Relaxed structures: WSnS2Se2

In WSnS2Se2, every Sn atom was replaced by Ti, Zr, Hf or Pb. Each began in the structure of WSnS2Se2, and the atoms and the lattice relaxed within its symmetry.

WSnS2Se2 (P3m1), unstable to distortion according to a learned potential, relaxed in r2SCAN+rVV10 (VASP):
{"group": "P3m1", "cell": {"a": 3.529, "c": 12.286}, "sites": [["S", "1b", "1/3", "2/3", 0.002], ["S", "1c", "2/3", "1/3", 0.2482], ["Se", "1a", 0, 0, 0.7524], ["Se", "1b", "1/3", "2/3", 0.4974], ["Sn", "1a", 0, 0, 0.1251], ["W", "1c", "2/3", "1/3", 0.625]]}

WSnS2Se2 (P3m1), unstable to distortion according to a learned potential, relaxed in rev-vdW-DF2 (VASP):
{"group": "P3m1", "cell": {"a": 3.532, "c": 12.178}, "sites": [["S", "1b", "1/3", "2/3", 0.9982], ["S", "1c", "2/3", "1/3", 0.2513], ["Se", "1a", 0, 0, 0.7556], ["Se", "1b", "1/3", "2/3", 0.4948], ["Sn", "1a", 0, 0, 0.1249], ["W", "1c", "2/3", "1/3", 0.6253]]}

WTiS2Se2 (P3m1), unstable to distortion according to a learned potential, relaxed in r2SCAN+rVV10 (VASP):
{"group": "P3m1", "cell": {"a": 3.369, "c": 12.194}, "sites": [["S", "1b", "1/3", "2/3", 0.0084], ["S", "1c", "2/3", "1/3", 0.2431], ["Se", "1a", 0, 0, 0.7595], ["Se", "1b", "1/3", "2/3", 0.4888], ["Ti", "1a", 0, 0, 0.126], ["W", "1c", "2/3", "1/3", 0.6242]]}

WTiS2Se2 (P3m1), unstable to distortion according to a learned potential, relaxed in rev-vdW-DF2 (VASP):
{"group": "P3m1", "cell": {"a": 3.342, "c": 12.136}, "sites": [["S", "1b", "1/3", "2/3", 0.006], ["S", "1c", "2/3", "1/3", 0.2453], ["Se", "1a", 0, 0, 0.7635], ["Se", "1b", "1/3", "2/3", 0.485], ["Ti", "1a", 0, 0, 0.1259], ["W", "1c", "2/3", "1/3", 0.6243]]}

WZrS2Se2 (P3m1), unstable to distortion according to a learned potential, relaxed in r2SCAN+rVV10 (VASP):
{"group": "P3m1", "cell": {"a": 3.52, "c": 12.239}, "sites": [["S", "1b", "1/3", "2/3", 0.0012], ["S", "1c", "2/3", "1/3", 0.2498], ["Se", "1a", 0, 0, 0.753], ["Se", "1b", "1/3", "2/3", 0.4958], ["W", "1c", "2/3", "1/3", 0.6245], ["Zr", "1a", 0, 0, 0.1257]]}

WZrS2Se2 (P3m1), unstable to distortion according to a learned potential, relaxed in rev-vdW-DF2 (VASP):
{"group": "P3m1", "cell": {"a": 3.494, "c": 12.164}, "sites": [["S", "1b", "1/3", "2/3", 0.9985], ["S", "1c", "2/3", "1/3", 0.2525], ["Se", "1a", 0, 0, 0.7568], ["Se", "1b", "1/3", "2/3", 0.492], ["W", "1c", "2/3", "1/3", 0.6245], ["Zr", "1a", 0, 0, 0.1257]]}

WHfS2Se2 (P3m1), unstable to distortion according to a learned potential, relaxed in r2SCAN+rVV10 (VASP):
{"group": "P3m1", "cell": {"a": 3.498, "c": 12.28}, "sites": [["Hf", "1a", 0, 0, 0.1259], ["S", "1b", "1/3", "2/3", 0.0039], ["S", "1c", "2/3", "1/3", 0.2476], ["Se", "1a", 0, 0, 0.7532], ["Se", "1b", "1/3", "2/3", 0.4952], ["W", "1c", "2/3", "1/3", 0.6243]]}

WHfS2Se2 (P3m1), unstable to distortion according to a learned potential, relaxed in rev-vdW-DF2 (VASP):
{"group": "P3m1", "cell": {"a": 3.476, "c": 12.208}, "sites": [["Hf", "1a", 0, 0, 0.1259], ["S", "1b", "1/3", "2/3", 0.001], ["S", "1c", "2/3", "1/3", 0.2504], ["Se", "1a", 0, 0, 0.7568], ["Se", "1b", "1/3", "2/3", 0.4917], ["W", "1c", "2/3", "1/3", 0.6243]]}

WPbS2Se2 (P3m1), unstable to distortion according to a learned potential, relaxed in r2SCAN+rVV10 (VASP):
{"group": "P3m1", "cell": {"a": 3.593, "c": 12.197}, "sites": [["Pb", "1a", 0, 0, 0.1236], ["S", "1b", "1/3", "2/3", 0.9904], ["S", "1c", "2/3", "1/3", 0.2565], ["Se", "1a", 0, 0, 0.7527], ["Se", "1b", "1/3", "2/3", 0.5002], ["W", "1c", "2/3", "1/3", 0.6266]]}

WPbS2Se2 (P3m1), unstable to distortion according to a learned potential, relaxed in rev-vdW-DF2 (VASP):
{"group": "P3m1", "cell": {"a": 3.595, "c": 12.052}, "sites": [["Pb", "1a", 0, 0, 0.1229], ["S", "1b", "1/3", "2/3", 0.985], ["S", "1c", "2/3", "1/3", 0.2602], ["Se", "1a", 0, 0, 0.7568], ["Se", "1b", "1/3", "2/3", 0.4976], ["W", "1c", "2/3", "1/3", 0.6275]]}

WPbS2Se2 (P3m1), held on the lattice of WSnS2Se2, relaxed in r2SCAN+rVV10 (VASP):
{"group": "P3m1", "cell": {"a": 3.529, "c": 12.284}, "sites": [["Pb", "1a", 0, 0, 0.1237], ["S", "1b", "1/3", "2/3", 0.9896], ["S", "1c", "2/3", "1/3", 0.2577], ["Se", "1a", 0, 0, 0.7541], ["Se", "1b", "1/3", "2/3", 0.4984], ["W", "1c", "2/3", "1/3", 0.6265]]}

WPbS2Se2 (P3m1), held on the lattice of WSnS2Se2, relaxed in rev-vdW-DF2 (VASP):
{"group": "P3m1", "cell": {"a": 3.532, "c": 12.18}, "sites": [["Pb", "1a", 0, 0, 0.1233], ["S", "1b", "1/3", "2/3", 0.9848], ["S", "1c", "2/3", "1/3", 0.2613], ["Se", "1a", 0, 0, 0.7576], ["Se", "1b", "1/3", "2/3", 0.4959], ["W", "1c", "2/3", "1/3", 0.6271]]}
